Relaxed structures: Sc4GeTe3

Biaxial strain was applied to Sc4GeTe3 in the (001) plane. Positive strain is tensile. The atoms and the rest of the lattice relaxed, so that the only stress is the imposed one.

Sc4GeTe3 (Pm-3m), relaxed in r2SCAN (VASP):
{"group": "Pm-3m", "cell": {"a": 5.801}, "sites": [["Ge", "1b", 0.5, 0.5, 0.5], ["Sc", "1a", 0, 0, 0], ["Sc", "3c", 0, 0.5, 0.5], ["Te", "3d", 0, 0, 0.5]]}

Sc4GeTe3 (Pm-3m), relaxed in PBEsol (GPAW):
{"group": "Pm-3m", "cell": {"a": 5.712}, "sites": [["Ge", "1b", 0.5, 0.5, 0.5], ["Sc", "1a", 0, 0, 0], ["Sc", "3c", 0, 0.5, 0.5], ["Te", "3d", 0, 0, 0.5]]}

Sc4GeTe3 (Pm-3m), relaxed in LDA (Quantum ESPRESSO):
{"group": "Pm-3m", "cell": {"a": 5.658}, "sites": [["Ge", "1b", 0.5, 0.5, 0.5], ["Sc", "1a", 0, 0, 0], ["Sc", "3c", 0, 0.5, 0.5], ["Te", "3d", 0, 0, 0.5]]}

Sc4GeTe3 (Pm-3m), relaxed in MS-B86bl (VASP):
{"group": "Pm-3m", "cell": {"a": 5.803}, "sites": [["Ge", "1b", 0.5, 0.5, 0.5], ["Sc", "1a", 0, 0, 0], ["Sc", "3c", 0, 0.5, 0.5], ["Te", "3d", 0, 0, 0.5]]}

Sc4GeTe3 (Pm-3m), relaxed in LAK (VASP):
{"group": "Pm-3m", "cell": {"a": 5.868}, "sites": [["Ge", "1b", 0.5, 0.5, 0.5], ["Sc", "1a", 0, 0, 0], ["Sc", "3c", 0, 0.5, 0.5], ["Te", "3d", 0, 0, 0.5]]}

Sc4GeTe3 (Pm-3m), relaxed in WC (SIESTA):
{"group": "Pm-3m", "cell": {"a": 5.749}, "sites": [["Ge", "1b", 0.5, 0.5, 0.5], ["Sc", "1a", 0, 0, 0], ["Sc", "3c", 0, 0.5, 0.5], ["Te", "3d", 0, 0, 0.5]]}

Sc4GeTe3 (Pm-3m), +2% biaxial strain in the (001) plane, relaxed in r2SCAN (VASP):
{"group": "P4/mmm", "cell": {"a": 5.917, "c": 5.765}, "sites": [["Ge", "1b", 0, 0, 0.5], ["Sc", "1a", 0, 0, 0], ["Sc", "1c", 0.5, 0.5, 0], ["Sc", "2e", 0, 0.5, 0.5], ["Te", "1d", 0.5, 0.5, 0.5], ["Te", "2f", 0, 0.5, 0]]}

Sc4GeTe3 (Pm-3m), +2% biaxial strain in the (001) plane, relaxed in PBEsol (GPAW):
{"group": "P4/mmm", "cell": {"a": 5.826, "c": 5.682}, "sites": [["Ge", "1b", 0, 0, 0.5], ["Sc", "1a", 0, 0, 0], ["Sc", "1c", 0.5, 0.5, 0], ["Sc", "2e", 0, 0.5, 0.5], ["Te", "1d", 0.5, 0.5, 0.5], ["Te", "2f", 0, 0.5, 0]]}

Sc4GeTe3 (Pm-3m), +2% biaxial strain in the (001) plane, relaxed in LDA (Quantum ESPRESSO):
{"group": "P4/mmm", "cell": {"a": 5.772, "c": 5.632}, "sites": [["Ge", "1b", 0, 0, 0.5], ["Sc", "1a", 0, 0, 0], ["Sc", "1c", 0.5, 0.5, 0], ["Sc", "2e", 0, 0.5, 0.5], ["Te", "1d", 0.5, 0.5, 0.5], ["Te", "2f", 0, 0.5, 0]]}

Sc4GeTe3 (Pm-3m), +2% biaxial strain in the (001) plane, relaxed in MS-B86bl (VASP):
{"group": "P4/mmm", "cell": {"a": 5.919, "c": 5.773}, "sites": [["Ge", "1b", 0, 0, 0.5], ["Sc", "1a", 0, 0, 0], ["Sc", "1c", 0.5, 0.5, 0], ["Sc", "2e", 0, 0.5, 0.5], ["Te", "1d", 0.5, 0.5, 0.5], ["Te", "2f", 0, 0.5, 0]]}

Sc4GeTe3 (Pm-3m), +2% biaxial strain in the (001) plane, relaxed in LAK (VASP):
{"group": "P4/mmm", "cell": {"a": 5.986, "c": 5.827}, "sites": [["Ge", "1b", 0, 0, 0.5], ["Sc", "1a", 0, 0, 0], ["Sc", "1c", 0.5, 0.5, 0], ["Sc", "2e", 0, 0.5, 0.5], ["Te", "1d", 0.5, 0.5, 0.5], ["Te", "2f", 0, 0.5, 0]]}

Sc4GeTe3 (Pm-3m), +2% biaxial strain in the (001) plane, relaxed in WC (SIESTA):
{"group": "P4/mmm", "cell": {"a": 5.864, "c": 5.715}, "sites": [["Ge", "1b", 0, 0, 0.5], ["Sc", "1a", 0, 0, 0], ["Sc", "1c", 0.5, 0.5, 0], ["Sc", "2e", 0, 0.5, 0.5], ["Te", "1d", 0.5, 0.5, 0.5], ["Te", "2f", 0, 0.5, 0]]}
